Relaxed structures: Mn2Fe4Al3In3

In Mn2Fe4Al3In3, every Fe atom was replaced by Co or Ru. Each began in the structure of Mn2Fe4Al3In3, and the atoms and the lattice relaxed within its symmetry.

Mn2Fe4Al3In3 (I4/mmm), spin-polarized, relaxed in r2SCAN (doubtful: two programs disagree under PBEsol):
{"group": "I4/mmm", "cell": {"a": 3.934, "c": 23.525}, "sites": [["Al", "2a", 0, 0, 0], ["Al", "4e", 0, 0, 0.3355], ["Fe", "8g", 0, 0.5, 0.0829], ["In", "2b", 0, 0, 0.5], ["In", "4e", 0, 0, 0.1648], ["Mn", "4d", 0, 0.5, 0.25]]}

Mn2Fe4Al3In3 (I4/mmm), spin-polarized, relaxed in r2SCAN+rVV10:
{"group": "I4/mmm", "cell": {"a": 3.922, "c": 23.398}, "sites": [["Al", "2a", 0, 0, 0], ["Al", "4e", 0, 0, 0.3354], ["Fe", "8g", 0, 0.5, 0.0828], ["In", "2b", 0, 0, 0.5], ["In", "4e", 0, 0, 0.1648], ["Mn", "4d", 0, 0.5, 0.25]]}

Mn2Fe4Al3In3 (I4/mmm), spin-polarized, relaxed in HSE06:
{"group": "I4/mmm", "cell": {"a": 3.997, "c": 24.747}, "sites": [["Al", "2a", 0, 0, 0], ["Al", "4e", 0, 0, 0.3386], ["Fe", "8g", 0, 0.5, 0.0824], ["In", "2b", 0, 0, 0.5], ["In", "4e", 0, 0, 0.1635], ["Mn", "4d", 0, 0.5, 0.25]]}

Mn2Fe4Al3In3 (I4/mmm), spin-polarized, relaxed in HISS:
{"group": "I4/mmm", "cell": {"a": 4.009, "c": 24.892}, "sites": [["Al", "2a", 0, 0, 0], ["Al", "4e", 0, 0, 0.3391], ["Fe", "8g", 0, 0.5, 0.0818], ["In", "2b", 0, 0, 0.5], ["In", "4e", 0, 0, 0.1629], ["Mn", "4d", 0, 0.5, 0.25]]}

Mn2Co4Al3In3 (I4/mmm), spin-polarized, relaxed in PBEsol (doubtful: two programs disagree under PBEsol):
{"group": "I4/mmm", "cell": {"a": 4.095, "c": 19.343}, "sites": [["Al", "2a", 0, 0, 0], ["Al", "4e", 0, 0, 0.3428], ["Co", "8g", 0, 0.5, 0.0794], ["In", "2b", 0, 0, 0.5], ["In", "4e", 0, 0, 0.1607], ["Mn", "4d", 0, 0.5, 0.25]]}

Mn2Co4Al3In3 (I4/mmm), spin-polarized, relaxed in r2SCAN+rVV10:
{"group": "I4/mmm", "cell": {"a": 4.201, "c": 19.215}, "sites": [["Al", "2a", 0, 0, 0], ["Al", "4e", 0, 0, 0.3481], ["Co", "8g", 0, 0.5, 0.0785], ["In", "2b", 0, 0, 0.5], ["In", "4e", 0, 0, 0.1573], ["Mn", "4d", 0, 0.5, 0.25]]}

Mn2Co4Al3In3 (I4/mmm), spin-polarized, relaxed in HSE06 (doubtful):
{"group": "I4/mmm", "cell": {"a": 4.275, "c": 20.298}, "sites": [["Al", "2a", 0, 0, 0], ["Al", "4e", 0, 0, 0.353], ["Co", "8g", 0, 0.5, 0.0781], ["In", "2b", 0, 0, 0.5], ["In", "4e", 0, 0, 0.1547], ["Mn", "4d", 0, 0.5, 0.25]]}

Mn2Co4Al3In3 (I4/mmm), spin-polarized, relaxed in HISS (doubtful):
{"group": "I4/mmm", "cell": {"a": 4.284, "c": 20.58}, "sites": [["Al", "2a", 0, 0, 0], ["Al", "4e", 0, 0, 0.3526], ["Co", "8g", 0, 0.5, 0.0776], ["In", "2b", 0, 0, 0.5], ["In", "4e", 0, 0, 0.1543], ["Mn", "4d", 0, 0.5, 0.25]]}

Mn2Ru4Al3In3 (I4/mmm), spin-polarized, relaxed in PBEsol (doubtful: two programs disagree under PBEsol):
{"group": "I4/mmm", "cell": {"a": 4.441, "c": 18.072}, "sites": [["Al", "2a", 0, 0, 0], ["Al", "4e", 0, 0, 0.3406], ["In", "2b", 0, 0, 0.5], ["In", "4e", 0, 0, 0.168], ["Mn", "4d", 0, 0.5, 0.25], ["Ru", "8g", 0, 0.5, 0.0873]]}

Mn2Ru4Al3In3 (I4/mmm), spin-polarized, relaxed in r2SCAN+rVV10:
{"group": "I4/mmm", "cell": {"a": 4.493, "c": 18.002}, "sites": [["Al", "2a", 0, 0, 0], ["Al", "4e", 0, 0, 0.3426], ["In", "2b", 0, 0, 0.5], ["In", "4e", 0, 0, 0.1667], ["Mn", "4d", 0, 0.5, 0.25], ["Ru", "8g", 0, 0.5, 0.0876]]}

Mn2Ru4Al3In3 (I4/mmm), spin-polarized, relaxed in HSE06:
{"group": "I4/mmm", "cell": {"a": 4.535, "c": 18.331}, "sites": [["Al", "2a", 0, 0, 0], ["Al", "4e", 0, 0, 0.3492], ["In", "2b", 0, 0, 0.5], ["In", "4e", 0, 0, 0.1624], ["Mn", "4d", 0, 0.5, 0.25], ["Ru", "8g", 0, 0.5, 0.0871]]}

Mn2Ru4Al3In3 (I4/mmm), spin-polarized, relaxed in HISS:
{"group": "I4/mmm", "cell": {"a": 4.522, "c": 18.419}, "sites": [["Al", "2a", 0, 0, 0], ["Al", "4e", 0, 0, 0.3513], ["In", "2b", 0, 0, 0.5], ["In", "4e", 0, 0, 0.1607], ["Mn", "4d", 0, 0.5, 0.25], ["Ru", "8g", 0, 0.5, 0.0863]]}

Mn2Ru4Al3In3 (I4/mmm), held on the lattice of Mn2Fe4Al3In3, spin-polarized, relaxed in r2SCAN (doubtful: two programs disagree under PBEsol):
{"group": "I4/mmm", "cell": {"a": 3.934, "c": 23.523}, "sites": [["Al", "2a", 0, 0, 0], ["Al", "4e", 0, 0, 0.348], ["In", "2b", 0, 0, 0.5], ["In", "4e", 0, 0, 0.1637], ["Mn", "4d", 0, 0.5, 0.25], ["Ru", "8g", 0, 0.5, 0.0808]]}

Mn2Ru4Al3In3 (I4/mmm), held on the lattice of Mn2Fe4Al3In3, spin-polarized, relaxed in PBEsol (doubtful: two programs disagree under PBEsol):
{"group": "I4/mmm", "cell": {"a": 3.944, "c": 21.623}, "sites": [["Al", "2a", 0, 0, 0], ["Al", "4e", 0, 0, 0.3383], ["In", "2b", 0, 0, 0.5], ["In", "4e", 0, 0, 0.168], ["Mn", "4d", 0, 0.5, 0.25], ["Ru", "8g", 0, 0.5, 0.0834]]}

Mn2Ru4Al3In3 (I4/mmm), held on the lattice of Mn2Fe4Al3In3, spin-polarized, relaxed in r2SCAN+rVV10:
{"group": "I4/mmm", "cell": {"a": 3.922, "c": 23.393}, "sites": [["Al", "2a", 0, 0, 0], ["Al", "4e", 0, 0, 0.3467], ["In", "2b", 0, 0, 0.5], ["In", "4e", 0, 0, 0.1641], ["Mn", "4d", 0, 0.5, 0.25], ["Ru", "8g", 0, 0.5, 0.081]]}

Mn2Ru4Al3In3 (I4/mmm), held on the lattice of Mn2Fe4Al3In3, spin-polarized, relaxed in HSE06 (doubtful):
{"group": "I4/mmm", "cell": {"a": 3.997, "c": 24.749}, "sites": [["Al", "2a", 0, 0, 0], ["Al", "4e", 0, 0, 0.357], ["In", "2b", 0, 0, 0.5], ["In", "4e", 0, 0, 0.1579], ["Mn", "4d", 0, 0.5, 0.25], ["Ru", "8g", 0, 0.5, 0.0769]]}

Mn2Ru4Al3In3 (I4/mmm), held on the lattice of Mn2Fe4Al3In3, spin-polarized, relaxed in HISS (doubtful):
{"group": "I4/mmm", "cell": {"a": 4.009, "c": 24.896}, "sites": [["Al", "2a", 0, 0, 0], ["Al", "4e", 0, 0, 0.3568], ["In", "2b", 0, 0, 0.5], ["In", "4e", 0, 0, 0.1569], ["Mn", "4d", 0, 0.5, 0.25], ["Ru", "8g", 0, 0.5, 0.0763]]}
